Relaxed structures: Ru

A uniaxial stress strained pure Ru along [1-100]. Positive strain is tensile. The atoms and the rest of the lattice relaxed, so that the only stress is the imposed one.

Ru (P63/mmc), -2% uniaxial strain along [1-100], relaxed in r2SCAN (our DFT code):
{"group": "Cmcm", "cell": {"a": 2.716, "b": 4.585, "c": 4.286}, "sites": [["Ru", "4c", 0, 0.3322, 0.75]]}

Ru (P63/mmc), -2% uniaxial strain along [1-100], relaxed in PBEsol (our DFT code):
{"group": "Cmcm", "cell": {"a": 2.704, "b": 4.564, "c": 4.271}, "sites": [["Ru", "4c", 0, 0.3322, 0.75]]}

Ru (P63/mmc), -2% uniaxial strain along [1-100], relaxed in AM05 (VASP):
{"group": "Cmcm", "cell": {"a": 2.692, "b": 4.543, "c": 4.251}, "sites": [["Ru", "4c", 0, 0.3322, 0.75]]}

Ru (P63/mmc), -2% uniaxial strain along [1-100], relaxed in MS-PBEl (VASP):
{"group": "Cmcm", "cell": {"a": 2.711, "b": 4.577, "c": 4.284}, "sites": [["Ru", "4c", 0, 0.3324, 0.75]]}

Ru (P63/mmc), -2% uniaxial strain along [1-100], relaxed in HSE06 (our DFT code):
{"group": "Cmcm", "cell": {"a": 2.696, "b": 4.552, "c": 4.251}, "sites": [["Ru", "4c", 0, 0.3326, 0.75]]}

Ru (P63/mmc), -1% uniaxial strain along [1-100], relaxed in r2SCAN (our DFT code):
{"group": "Cmcm", "cell": {"a": 2.708, "b": 4.632, "c": 4.278}, "sites": [["Ru", "4c", 0, 0.3328, 0.75]]}

Ru (P63/mmc), -1% uniaxial strain along [1-100], relaxed in PBEsol (our DFT code):
{"group": "Cmcm", "cell": {"a": 2.696, "b": 4.61, "c": 4.263}, "sites": [["Ru", "4c", 0, 0.3328, 0.75]]}

Ru (P63/mmc), -1% uniaxial strain along [1-100], relaxed in AM05 (VASP):
{"group": "Cmcm", "cell": {"a": 2.683, "b": 4.59, "c": 4.243}, "sites": [["Ru", "4c", 0, 0.3328, 0.75]]}

Ru (P63/mmc), -1% uniaxial strain along [1-100], relaxed in MS-PBEl (VASP):
{"group": "Cmcm", "cell": {"a": 2.703, "b": 4.624, "c": 4.276}, "sites": [["Ru", "4c", 0, 0.3329, 0.75]]}

Ru (P63/mmc), -1% uniaxial strain along [1-100], relaxed in HSE06 (our DFT code):
{"group": "Cmcm", "cell": {"a": 2.689, "b": 4.599, "c": 4.243}, "sites": [["Ru", "4c", 0, 0.333, 0.75]]}

Ru (P63/mmc), +1% uniaxial strain along [1-100], relaxed in r2SCAN (our DFT code):
{"group": "Cmcm", "cell": {"a": 2.695, "b": 4.726, "c": 4.259}, "sites": [["Ru", "4c", 0, 0.3338, 0.25]]}

Ru (P63/mmc), +1% uniaxial strain along [1-100], relaxed in PBEsol (our DFT code):
{"group": "Cmcm", "cell": {"a": 2.683, "b": 4.703, "c": 4.245}, "sites": [["Ru", "4c", 0, 0.3338, 0.25]]}

Ru (P63/mmc), +1% uniaxial strain along [1-100], relaxed in AM05 (VASP):
{"group": "Cmcm", "cell": {"a": 2.67, "b": 4.682, "c": 4.225}, "sites": [["Ru", "4c", 0, 0.3338, 0.25]]}

Ru (P63/mmc), +1% uniaxial strain along [1-100], relaxed in MS-PBEl (VASP):
{"group": "Cmcm", "cell": {"a": 2.691, "b": 4.718, "c": 4.258}, "sites": [["Ru", "4c", 0, 0.3338, 0.25]]}

Ru (P63/mmc), +1% uniaxial strain along [1-100], relaxed in HSE06 (our DFT code):
{"group": "Cmcm", "cell": {"a": 2.676, "b": 4.692, "c": 4.227}, "sites": [["Ru", "4c", 0, 0.3335, 0.25]]}

Ru (P63/mmc), +2% uniaxial strain along [1-100], relaxed in r2SCAN (our DFT code):
{"group": "Cmcm", "cell": {"a": 2.69, "b": 4.772, "c": 4.249}, "sites": [["Ru", "4c", 0, 0.3341, 0.25]]}

Ru (P63/mmc), +2% uniaxial strain along [1-100], relaxed in PBEsol (our DFT code):
{"group": "Cmcm", "cell": {"a": 2.677, "b": 4.75, "c": 4.235}, "sites": [["Ru", "4c", 0, 0.3341, 0.25]]}

Ru (P63/mmc), +2% uniaxial strain along [1-100], relaxed in AM05 (VASP):
{"group": "Cmcm", "cell": {"a": 2.665, "b": 4.729, "c": 4.215}, "sites": [["Ru", "4c", 0, 0.3341, 0.25]]}

Ru (P63/mmc), +2% uniaxial strain along [1-100], relaxed in MS-PBEl (VASP):
{"group": "Cmcm", "cell": {"a": 2.685, "b": 4.764, "c": 4.249}, "sites": [["Ru", "4c", 0, 0.3342, 0.25]]}

Ru (P63/mmc), +2% uniaxial strain along [1-100], relaxed in HSE06 (our DFT code):
{"group": "Cmcm", "cell": {"a": 2.671, "b": 4.738, "c": 4.219}, "sites": [["Ru", "4c", 0, 0.3337, 0.25]]}

Ru (P63/mmc), +2% uniaxial strain along [1-100], relaxed in rev-vdW-DF2 (CP2K):
{"group": "Cmcm", "cell": {"a": 2.707, "b": 4.803, "c": 4.279}, "sites": [["Ru", "4c", 0, 0.3342, 0.25]]}

Ru (P63/mmc), +2% uniaxial strain along [1-100], other dimensions held, relaxed in r2SCAN (our DFT code):
{"group": "Cmcm", "cell": {"a": 2.701, "b": 4.772, "c": 4.269}, "sites": [["Ru", "4c", 0, 0.3339, 0.25]]}

Ru (P63/mmc), +2% uniaxial strain along [1-100], other dimensions held, relaxed in PBEsol (our DFT code):
{"group": "Cmcm", "cell": {"a": 2.689, "b": 4.75, "c": 4.254}, "sites": [["Ru", "4c", 0, 0.334, 0.25]]}

Ru (P63/mmc), +2% uniaxial strain along [1-100], other dimensions held, relaxed in AM05 (VASP):
{"group": "Cmcm", "cell": {"a": 2.677, "b": 4.729, "c": 4.234}, "sites": [["Ru", "4c", 0, 0.334, 0.25]]}

Ru (P63/mmc), +2% uniaxial strain along [1-100], other dimensions held, relaxed in MS-PBEl (VASP):
{"group": "Cmcm", "cell": {"a": 2.697, "b": 4.764, "c": 4.267}, "sites": [["Ru", "4c", 0, 0.334, 0.25]]}

Ru (P63/mmc), +2% uniaxial strain along [1-100], other dimensions held, relaxed in HSE06 (our DFT code):
{"group": "Cmcm", "cell": {"a": 2.682, "b": 4.738, "c": 4.235}, "sites": [["Ru", "4c", 0, 0.3336, 0.25]]}
